Relaxed structures: Cu2CdSiS4

Films of Cu2CdSiS4 with (100) faces were cut to different thicknesses. Each has the bulk's composition, and bare surfaces. Indices refer to the conventional cell of the ordered crystal (I-42m). The in-plane lattice was held at the bulk's, and all atoms relaxed.

Cu2CdSiS4 (I-42m), relaxed in r2SCAN+SOC (our DFT code):
{"group": "I-42m", "cell": {"a": 5.456, "c": 10.253}, "sites": [["Cd", "2a", 0, 0, 0], ["Cu", "4d", 0, 0.5, 0.25], ["S", "8i", 0.2186, 0.2186, 0.6295], ["Si", "2b", 0, 0, 0.5]]}

Cu2CdSiS4 (I-42m), relaxed in LDA (CP2K):
{"group": "I-42m", "cell": {"a": 5.367, "c": 10.144}, "sites": [["Cd", "2a", 0, 0, 0], ["Cu", "4d", 0, 0.5, 0.25], ["S", "8i", 0.2198, 0.2198, 0.6317], ["Si", "2b", 0, 0, 0.5]]}

The (100) surface of Cu2CdSiS4 (I-42m), 5.4 Å film, relaxed in HSE06 (our DFT code):
16
Lattice="5.4736 0 0 0 10.3805 0 0 0 18.0862" pbc="T T F"
S 1.492 1.217 6.41
S 3.981 9.163 6.41
Si 2.737 0 7.499
Cu 0.085 2.05 7.884
Cu 5.389 8.331 7.884
Cd 2.737 5.19 8.328
S 3.692 1.382 8.979
S 1.781 8.999 8.979
S 0.956 3.809 9.107
S 4.518 6.572 9.107
Cd 0 0 9.758
Cu 2.822 3.14 10.202
Cu 2.652 7.24 10.202
Si 0 5.19 10.587
S 4.229 3.973 11.676
S 1.244 6.407 11.676

The (100) surface of Cu2CdSiS4 (I-42m), 5.4 Å film, relaxed in PBEsol (our DFT code):
16
Lattice="5.4047 0 0 0 10.2118 0 0 0 18.0862" pbc="T T F"
S 1.423 1.2 6.428
S 3.982 9.012 6.428
Si 2.702 0 7.52
Cu 0.089 1.985 7.956
Cu 5.316 8.227 7.956
Cd 2.702 5.106 8.281
S 3.632 1.395 9.001
S 1.773 8.816 9.001
S 0.93 3.71 9.085
S 4.475 6.501 9.085
Cd 0 0 9.805
Cu 2.791 3.121 10.13
Cu 2.614 7.091 10.13
Si 0 5.106 10.566
S 4.125 3.906 11.658
S 1.279 6.306 11.658

The (100) surface of Cu2CdSiS4 (I-42m), 5.4 Å film, relaxed in r2SCAN (our DFT code):
16
Lattice="5.4571 0 0 0 10.2513 0 0 0 18.0862" pbc="T T F"
S 1.456 1.206 6.421
S 4.001 9.045 6.421
Si 2.729 0 7.5
Cu 0.096 2.005 7.941
Cu 5.361 8.246 7.941
Cd 2.729 5.126 8.279
S 3.675 1.389 8.978
S 1.782 8.862 8.978
S 0.947 3.736 9.108
S 4.51 6.515 9.108
Cd 0 0 9.807
Cu 2.825 3.12 10.145
Cu 2.632 7.131 10.145
Si 0 5.126 10.586
S 4.185 3.92 11.666
S 1.272 6.332 11.666

The (100) surface of Cu2CdSiS4 (I-42m), 5.4 Å film, relaxed in r2SCAN+SOC (our DFT code):
16
Lattice="5.456 0 0 0 10.2529 0 0 0 18.0862" pbc="T T F"
S 1.454 1.204 6.42
S 4.002 9.049 6.42
Si 2.728 0 7.499
Cu 0.097 2.009 7.94
Cu 5.359 8.244 7.94
Cd 2.728 5.126 8.288
S 3.674 1.39 8.977
S 1.782 8.863 8.977
S 0.946 3.736 9.109
S 4.51 6.517 9.109
Cd 0 0 9.798
Cu 2.825 3.118 10.146
Cu 2.631 7.135 10.146
Si 0 5.126 10.587
S 4.182 3.922 11.667
S 1.274 6.331 11.667

The (100) surface of Cu2CdSiS4 (I-42m), 5.4 Å film, relaxed in LDA (CP2K):
16
Lattice="5.367 0 0 0 10.1433 0 0 0 18.0862" pbc="T T F"
S 1.397 1.17 6.452
S 3.97 8.973 6.452
Si 2.683 0 7.535
Cu 0.082 1.971 7.978
Cu 5.285 8.172 7.978
Cd 2.683 5.072 8.244
S 3.594 1.385 9.005
S 1.773 8.758 9.005
S 0.91 3.686 9.081
S 4.457 6.457 9.081
Cd 0 0 9.842
Cu 2.765 3.101 10.108
Cu 2.602 7.043 10.108
Si 0 5.072 10.551
S 4.08 3.901 11.634
S 1.287 6.242 11.634

The (100) surface of Cu2CdSiS4 (I-42m), 8.1 Å film, relaxed in HSE06 (our DFT code):
24
Lattice="5.4736 0 0 0 10.3805 0 0 0 20.7885" pbc="T T F"
S 1.735 1.378 6.247
S 3.738 9.003 6.247
Si 2.737 0 7.439
Cu 0.065 1.612 7.547
Cu 5.409 8.768 7.547
Cd 2.737 5.19 8.297
S 3.868 1.281 8.865
S 1.605 9.1 8.865
S 1.036 3.78 9.151
S 4.438 6.6 9.151
Cd 0 0 10.394
Cu 2.737 2.615 10.394
Si 0 5.19 10.394
Cu 2.737 7.766 10.394
S 4.438 3.78 11.637
S 1.036 6.6 11.637
S 1.605 1.281 11.924
S 3.868 9.1 11.924
Cd 2.737 5.19 12.492
Cu 5.409 1.612 13.242
Cu 0.065 8.768 13.242
Si 2.737 0 13.349
S 3.738 1.378 14.541
S 1.735 9.003 14.541

The (100) surface of Cu2CdSiS4 (I-42m), 8.1 Å film, relaxed in PBEsol (our DFT code):
24
Lattice="5.4047 0 0 0 10.2118 0 0 0 20.7885" pbc="T T F"
S 1.594 1.323 6.342
S 3.811 8.889 6.342
Si 2.702 0 7.499
Cu 0.207 1.822 7.883
Cu 5.198 8.39 7.883
Cd 2.702 5.106 8.415
S 3.804 1.314 8.928
S 1.601 8.898 8.928
S 0.998 3.621 9.117
S 4.407 6.591 9.117
Cd 0 0 10.394
Cu 2.702 2.667 10.394
Si 0 5.106 10.394
Cu 2.702 7.545 10.394
S 4.407 3.621 11.672
S 0.998 6.591 11.672
S 1.601 1.314 11.861
S 3.804 8.898 11.861
Cd 2.702 5.106 12.373
Cu 5.198 1.822 12.906
Cu 0.207 8.39 12.906
Si 2.702 0 13.289
S 3.811 1.323 14.447
S 1.594 8.889 14.447

The (100) surface of Cu2CdSiS4 (I-42m), 8.1 Å film, relaxed in r2SCAN (our DFT code):
24
Lattice="5.4571 0 0 0 10.2513 0 0 0 20.7885" pbc="T T F"
S 1.631 1.346 6.338
S 3.826 8.905 6.338
Si 2.729 0 7.476
Cu 0.21 1.863 7.864
Cu 5.247 8.388 7.864
Cd 2.729 5.126 8.175
S 3.852 1.305 8.895
S 1.605 8.946 8.895
S 1.045 3.692 9.138
S 4.412 6.559 9.138
Cd 0 0 10.394
Cu 2.729 2.621 10.394
Si 0 5.126 10.394
Cu 2.729 7.631 10.394
S 4.412 3.692 11.651
S 1.045 6.559 11.651
S 1.605 1.305 11.894
S 3.852 8.946 11.894
Cd 2.729 5.126 12.614
Cu 5.247 1.863 12.924
Cu 0.21 8.388 12.924
Si 2.729 0 13.312
S 3.826 1.346 14.451
S 1.631 8.905 14.451

The (100) surface of Cu2CdSiS4 (I-42m), 8.1 Å film, relaxed in r2SCAN+SOC (our DFT code):
24
Lattice="5.456 0 0 0 10.2529 0 0 0 20.7885" pbc="T T F"
S 1.63 1.345 6.335
S 3.826 8.908 6.335
Si 2.728 0 7.475
Cu 0.208 1.859 7.86
Cu 5.248 8.394 7.86
Cd 2.728 5.126 8.2
S 3.85 1.305 8.895
S 1.606 8.948 8.895
S 1.041 3.689 9.136
S 4.415 6.563 9.136
Cd 0 0 10.394
Cu 2.728 2.622 10.394
Si 0 5.126 10.394
Cu 2.728 7.631 10.394
S 4.415 3.689 11.652
S 1.041 6.563 11.652
S 1.606 1.305 11.893
S 3.85 8.948 11.893
Cd 2.728 5.126 12.589
Cu 5.248 1.859 12.929
Cu 0.208 8.394 12.929
Si 2.728 0 13.313
S 3.826 1.345 14.453
S 1.63 8.908 14.453

The (100) surface of Cu2CdSiS4 (I-42m), 8.1 Å film, relaxed in LDA (CP2K):
24
Lattice="5.367 0 0 0 10.1433 0 0 0 20.7885" pbc="T T F"
S 1.562 1.321 6.427
S 3.805 8.822 6.427
Si 2.683 0 7.563
Cu 0.237 1.924 7.993
Cd 2.683 5.072 7.952
Cu 5.13 8.219 7.993
S 3.78 1.317 8.948
S 1.587 8.826 8.948
S 1.068 3.664 9.16
S 4.299 6.479 9.16
Cd 0 0 10.394
Cu 2.683 2.647 10.394
Si 0 5.072 10.394
Cu 2.683 7.497 10.394
S 4.299 3.664 11.629
S 1.068 6.479 11.629
S 1.587 1.317 11.841
S 3.78 8.826 11.841
Cu 5.13 1.924 12.795
Cd 2.683 5.072 12.836
Cu 0.237 8.219 12.795
Si 2.683 0 13.226
S 3.805 1.321 14.362
S 1.562 8.822 14.362

The (100) surface of Cu2CdSiS4 (I-42m), 10.8 Å film, relaxed in HSE06 (our DFT code):
32
Lattice="5.4736 0 0 0 10.3805 0 0 0 23.4909" pbc="T T F"
S 1.69 1.348 6.193
S 3.783 9.033 6.193
Si 2.737 0 7.364
Cu 0.059 1.653 7.525
Cu 5.414 8.727 7.525
Cd 2.737 5.19 8.519
S 3.825 1.309 8.807
S 1.649 9.072 8.807
S 0.959 3.778 9.164
S 4.515 6.602 9.164
Cd 0 0 10.187
Cu 2.676 2.623 10.334
Cu 2.798 7.757 10.334
Si 0 5.19 10.482
S 4.201 3.894 11.605
S 1.272 6.486 11.605
S 1.465 1.296 11.886
S 4.009 9.085 11.886
Si 2.737 0 13.009
Cu 5.413 2.567 13.157
Cu 0.061 7.814 13.157
Cd 2.737 5.19 13.304
S 3.695 1.412 14.327
S 1.778 8.969 14.327
S 1.088 3.881 14.684
S 4.385 6.499 14.684
Cd 0 0 14.972
Cu 2.796 3.537 15.966
Cu 2.677 6.844 15.966
Si 0 5.19 16.127
S 4.427 3.842 17.297
S 1.046 6.538 17.297

The (100) surface of Cu2CdSiS4 (I-42m), 10.8 Å film, relaxed in PBEsol (our DFT code):
32
Lattice="5.4047 0 0 0 10.2118 0 0 0 23.4909" pbc="T T F"
S 1.537 1.29 6.334
S 3.868 8.921 6.334
Si 2.702 0 7.461
Cu 0.173 1.848 7.884
Cu 5.232 8.364 7.884
Cd 2.702 5.106 8.615
S 3.745 1.341 8.907
S 1.659 8.871 8.907
S 0.919 3.648 9.138
S 4.486 6.564 9.138
Cd 0 0 10.204
Cu 2.58 2.62 10.363
Cu 2.825 7.592 10.363
Si 0 5.106 10.487
S 4.116 3.787 11.604
S 1.289 6.425 11.604
S 1.413 1.319 11.887
S 3.991 8.893 11.887
Si 2.702 0 13.004
Cu 5.283 2.486 13.128
Cu 0.122 7.725 13.128
Cd 2.702 5.106 13.287
S 3.622 1.458 14.353
S 1.783 8.754 14.353
S 1.043 3.765 14.584
S 4.362 6.447 14.584
Cd 0 0 14.876
Cu 2.875 3.258 15.607
Cu 2.529 6.954 15.607
Si 0 5.106 16.03
S 4.239 3.816 17.157
S 1.165 6.396 17.157

The (100) surface of Cu2CdSiS4 (I-42m), 10.8 Å film, relaxed in r2SCAN (our DFT code):
32
Lattice="5.4571 0 0 0 10.2513 0 0 0 23.4909" pbc="T T F"
S 1.563 1.286 6.299
S 3.895 8.965 6.299
Si 2.729 0 7.418
Cu 0.16 1.862 7.824
Cu 5.297 8.389 7.824
Cd 2.729 5.126 8.497
S 3.786 1.337 8.863
S 1.671 8.915 8.863
S 0.946 3.688 9.133
S 4.511 6.563 9.133
Cd 0 0 10.184
Cu 2.615 2.602 10.353
Cu 2.842 7.65 10.353
Si 0 5.126 10.467
S 4.169 3.826 11.582
S 1.289 6.425 11.582
S 1.44 1.299 11.909
S 4.017 8.952 11.909
Si 2.729 0 13.024
Cu 5.343 2.524 13.138
Cu 0.114 7.727 13.138
Cd 2.729 5.126 13.307
S 3.675 1.438 14.358
S 1.782 8.814 14.358
S 1.057 3.789 14.628
S 4.4 6.462 14.628
Cd 0 0 14.994
Cu 2.888 3.263 15.667
Cu 2.569 6.988 15.667
Si 0 5.126 16.073
S 4.291 3.839 17.192
S 1.166 6.412 17.192

The (100) surface of Cu2CdSiS4 (I-42m), 10.8 Å film, relaxed in r2SCAN+SOC (our DFT code):
32
Lattice="5.456 0 0 0 10.2529 0 0 0 23.4909" pbc="T T F"
S 1.566 1.291 6.302
S 3.89 8.962 6.302
Si 2.728 0 7.421
Cu 0.161 1.863 7.827
Cu 5.295 8.39 7.827
Cd 2.728 5.126 8.487
S 3.787 1.335 8.866
S 1.669 8.918 8.866
S 0.948 3.689 9.132
S 4.508 6.564 9.132
Cd 0 0 10.19
Cu 2.614 2.602 10.352
Cu 2.842 7.651 10.352
Si 0 5.126 10.466
S 4.169 3.825 11.581
S 1.287 6.428 11.581
S 1.441 1.301 11.91
S 4.015 8.952 11.91
Si 2.728 0 13.025
Cu 5.342 2.525 13.138
Cu 0.114 7.728 13.138
Cd 2.728 5.126 13.301
S 3.676 1.437 14.359
S 1.78 8.816 14.359
S 1.059 3.792 14.625
S 4.397 6.461 14.625
Cd 0 0 15.004
Cu 2.889 3.263 15.664
Cu 2.567 6.989 15.664
Si 0 5.126 16.07
S 4.294 3.835 17.189
S 1.162 6.418 17.189

The (100) surface of Cu2CdSiS4 (I-42m), 10.8 Å film, relaxed in LDA (CP2K):
32
Lattice="5.367 0 0 0 10.1433 0 0 0 23.4909" pbc="T T F"
S 1.491 1.247 6.386
S 3.876 8.896 6.386
Si 2.683 0 7.501
Cu 0.17 1.875 7.943
Cu 5.197 8.268 7.943
Cd 2.683 5.072 8.552
S 3.699 1.348 8.931
S 1.668 8.796 8.931
S 0.914 3.628 9.167
S 4.453 6.515 9.167
Cd 0 0 10.195
Cu 2.558 2.615 10.382
Cu 2.809 7.528 10.382
Si 0 5.072 10.508
S 4.089 3.758 11.609
S 1.278 6.385 11.609
S 1.405 1.314 11.882
S 3.962 8.829 11.882
Si 2.683 0 12.983
Cu 5.241 2.456 13.109
Cu 0.126 7.687 13.109
Cd 2.683 5.072 13.296
S 3.597 1.443 14.324
S 1.77 8.7 14.324
S 1.015 3.724 14.56
S 4.351 6.419 14.56
Cd 0 0 14.939
Cu 2.853 3.196 15.548
Cu 2.514 6.947 15.548
Si 0 5.072 15.99
S 4.174 3.824 17.105
S 1.193 6.319 17.105

The (100) surface of Cu2CdSiS4 (I-42m), 13.5 Å film, relaxed in HSE06 (our DFT code):
40
Lattice="5.4736 0 0 0 10.3805 0 0 0 26.1932" pbc="T T F"
S 1.723 1.372 6.185
S 3.75 9.009 6.185
Si 2.737 0 7.363
Cu 0.061 1.629 7.491
Cu 5.412 8.751 7.491
Cd 2.737 5.19 8.449
S 3.857 1.28 8.803
S 1.616 9.1 8.803
S 0.975 3.774 9.127
S 4.499 6.607 9.127
Cd 0 0 10.276
Cu 2.688 2.596 10.297
Cu 2.785 7.784 10.297
Si 0 5.19 10.421
S 4.242 3.866 11.558
S 1.231 6.515 11.558
S 1.54 1.309 11.892
S 3.934 9.071 11.892
Si 2.737 0 13.097
Cu 0 2.552 13.097
Cd 2.737 5.19 13.097
Cu 0 7.829 13.097
S 3.934 1.309 14.302
S 1.54 9.071 14.302
S 1.231 3.866 14.635
S 4.242 6.515 14.635
Si 0 5.19 15.772
Cd 0 0 15.917
Cu 2.785 2.596 15.896
Cu 2.688 7.784 15.896
S 4.499 3.774 17.066
S 0.975 6.607 17.066
S 1.616 1.28 17.391
S 3.857 9.1 17.391
Cd 2.737 5.19 17.744
Cu 5.412 1.629 18.702
Cu 0.061 8.751 18.702
Si 2.737 0 18.831
S 3.75 1.372 20.008
S 1.723 9.009 20.008

The (100) surface of Cu2CdSiS4 (I-42m), 13.5 Å film, relaxed in PBEsol (our DFT code):
40
Lattice="5.4047 0 0 0 10.2118 0 0 0 26.1932" pbc="T T F"
S 1.573 1.314 6.331
S 3.832 8.898 6.331
Si 2.702 0 7.469
Cu 0.187 1.827 7.872
Cu 5.218 8.385 7.872
Cd 2.702 5.106 8.566
S 3.781 1.311 8.917
S 1.623 8.901 8.917
S 0.94 3.636 9.12
S 4.465 6.576 9.12
Cd 0 0 10.316
Cu 2.614 2.611 10.344
Cu 2.791 7.601 10.344
Si 0 5.106 10.439
S 4.174 3.758 11.587
S 1.231 6.454 11.587
S 1.5 1.332 11.901
S 3.905 8.88 11.901
Si 2.702 0 13.097
Cu 0 2.535 13.097
Cd 2.702 5.106 13.097
Cu 0 7.677 13.097
S 3.905 1.332 14.293
S 1.5 8.88 14.293
S 1.231 3.758 14.606
S 4.174 6.454 14.606
Cu 2.791 2.611 15.85
Si 0 5.106 15.755
Cu 2.614 7.601 15.85
Cd 0 0 15.877
S 4.465 3.636 17.074
S 0.94 6.576 17.074
S 1.623 1.311 17.276
S 3.781 8.901 17.276
Cd 2.702 5.106 17.627
Cu 5.218 1.827 18.322
Cu 0.187 8.385 18.322
Si 2.702 0 18.724
S 3.832 1.314 19.862
S 1.573 8.898 19.862

The (100) surface of Cu2CdSiS4 (I-42m), 13.5 Å film, relaxed in r2SCAN (our DFT code):
40
Lattice="5.4571 0 0 0 10.2513 0 0 0 26.1932" pbc="T T F"
S 1.608 1.326 6.294
S 3.849 8.925 6.294
Si 2.729 0 7.421
Cu 0.18 1.85 7.811
Cu 5.277 8.401 7.811
Cd 2.729 5.126 8.369
S 3.826 1.303 8.863
S 1.631 8.948 8.863
S 0.976 3.685 9.1
S 4.482 6.566 9.1
Cd 0 0 10.296
Cu 2.648 2.591 10.319
Cu 2.809 7.66 10.319
Si 0 5.126 10.406
S 4.227 3.796 11.552
S 1.23 6.456 11.552
S 1.524 1.323 11.905
S 3.934 8.929 11.905
Si 2.729 0 13.097
Cu 0 2.549 13.097
Cd 2.729 5.126 13.097
Cu 0 7.702 13.097
S 3.934 1.323 14.288
S 1.524 8.929 14.288
S 1.23 3.796 14.641
S 4.227 6.456 14.641
Si 0 5.126 15.788
Cd 0 0 15.898
Cu 2.809 2.591 15.874
Cu 2.648 7.66 15.874
S 4.482 3.685 17.093
S 0.976 6.566 17.093
S 1.631 1.303 17.33
S 3.826 8.948 17.33
Cd 2.729 5.126 17.824
Cu 5.277 1.85 18.382
Cu 0.18 8.401 18.382
Si 2.729 0 18.773
S 3.849 1.326 19.899
S 1.608 8.925 19.899

The (100) surface of Cu2CdSiS4 (I-42m), 13.5 Å film, relaxed in r2SCAN+SOC (our DFT code):
40
Lattice="5.456 0 0 0 10.2529 0 0 0 26.1932" pbc="T T F"
S 1.609 1.326 6.293
S 3.847 8.927 6.293
Si 2.728 0 7.421
Cu 0.179 1.847 7.809
Cu 5.277 8.406 7.809
Cd 2.728 5.126 8.38
S 3.825 1.303 8.864
S 1.631 8.95 8.864
S 0.974 3.685 9.1
S 4.482 6.568 9.1
Cd 0 0 10.296
Cu 2.647 2.593 10.319
Cu 2.809 7.66 10.319
Si 0 5.126 10.407
S 4.226 3.796 11.554
S 1.23 6.457 11.554
S 1.523 1.323 11.904
S 3.933 8.93 11.904
Si 2.728 0 13.097
Cu 0 2.549 13.097
Cd 2.728 5.126 13.097
Cu 0 7.704 13.097
S 3.933 1.323 14.289
S 1.523 8.93 14.289
S 1.23 3.796 14.639
S 4.226 6.457 14.639
Si 0 5.126 15.786
Cd 0 0 15.897
Cu 2.809 2.593 15.874
Cu 2.647 7.66 15.874
S 4.482 3.685 17.093
S 0.974 6.568 17.093
S 1.631 1.303 17.329
S 3.825 8.95 17.329
Cd 2.728 5.126 17.813
Cu 5.277 1.847 18.384
Cu 0.179 8.406 18.384
Si 2.728 0 18.772
S 3.847 1.326 19.9
S 1.609 8.927 19.9

The (100) surface of Cu2CdSiS4 (I-42m), 13.5 Å film, relaxed in LDA (CP2K):
40
Lattice="5.367 0 0 0 10.1433 0 0 0 26.1932" pbc="T T F"
S 1.531 1.279 6.397
S 3.836 8.865 6.397
Si 2.683 0 7.522
Cu 0.186 1.863 7.947
Cu 5.181 8.28 7.947
Cd 2.683 5.072 8.472
S 3.737 1.315 8.952
S 1.63 8.828 8.952
S 0.943 3.619 9.158
S 4.424 6.524 9.158
Cd 0 0 10.323
Cu 2.589 2.6 10.376
Cu 2.778 7.543 10.376
Si 0 5.072 10.464
S 4.152 3.725 11.596
S 1.215 6.418 11.596
S 1.489 1.326 11.912
S 3.878 8.817 11.912
Si 2.683 0 13.097
Cu 0 2.517 13.097
Cd 2.683 5.072 13.097
Cu 0 7.626 13.097
S 3.878 1.326 14.281
S 1.489 8.817 14.281
S 1.215 3.725 14.598
S 4.152 6.418 14.598
Si 0 5.072 15.729
Cu 2.778 2.6 15.817
Cu 2.589 7.543 15.817
Cd 0 0 15.87
S 4.424 3.619 17.035
S 0.943 6.524 17.035
S 1.63 1.315 17.241
S 3.737 8.828 17.241
Cd 2.683 5.072 17.721
Cu 5.181 1.863 18.246
Cu 0.186 8.28 18.246
Si 2.683 0 18.671
S 3.836 1.279 19.797
S 1.531 8.865 19.797
